Relaxed structures: BiSbSTe2

In a sheet of BiSbSTe2, every Bi atom was replaced by Sc, Ga, As or In. Each began in the structure of BiSbSTe2, and the atoms and the in-plane lattice relaxed within its symmetry.

A sheet of ScSbSTe2, relaxed in PBE (VASP):
5
Lattice="4.1092 0 0 -2.0546 3.5587 0 0 0 19.9397" pbc="T T F"
S 2.055 1.186 6.718
Sc 0 2.372 7.672
Te 0 0 9.645
Sb 2.055 1.186 11.754
Te 0 2.372 13.523

A sheet of GaSbSTe2, unstable to distortion according to a learned potential, relaxed in PBE (VASP):
5
Lattice="3.9927 0 0 -1.9963 3.4577 0 0 0 19.8105" pbc="T T F"
S 1.996 1.153 6.607
Ga 0 2.305 7.601
Te 0 0 9.591
Sb 1.996 1.153 11.67
Te 0 2.305 13.529

A sheet of AsSbSTe2, unstable to distortion according to a learned potential, relaxed in PBE (VASP):
5
Lattice="4.0468 0 0 -2.0234 3.5046 0 0 0 19.7692" pbc="T T F"
S 2.023 1.168 6.538
As 0 2.336 7.649
Te 0 0 9.532
Sb 2.023 1.168 11.667
Te 0 2.336 13.513

A sheet of InSbSTe2, relaxed in PBE (VASP):
5
Lattice="4.1452 0 0 -2.0726 3.5898 0 0 0 19.9966" pbc="T T F"
S 2.073 1.197 6.597
In 0 2.393 7.7
Te 0 0 9.758
Sb 2.073 1.197 11.809
Te 0 2.393 13.586

A sheet of InSbSTe2, held on the lattice of BiSbSTe2, relaxed in PBE (VASP):
5
Lattice="4.2519 0 0 -2.1259 3.6822 0 0 0 20.2068" pbc="T T F"
S 2.126 1.227 6.8
In 0 2.455 7.853
Te 0 0 9.877
Sb 2.126 1.227 11.871
Te 0 2.455 13.593
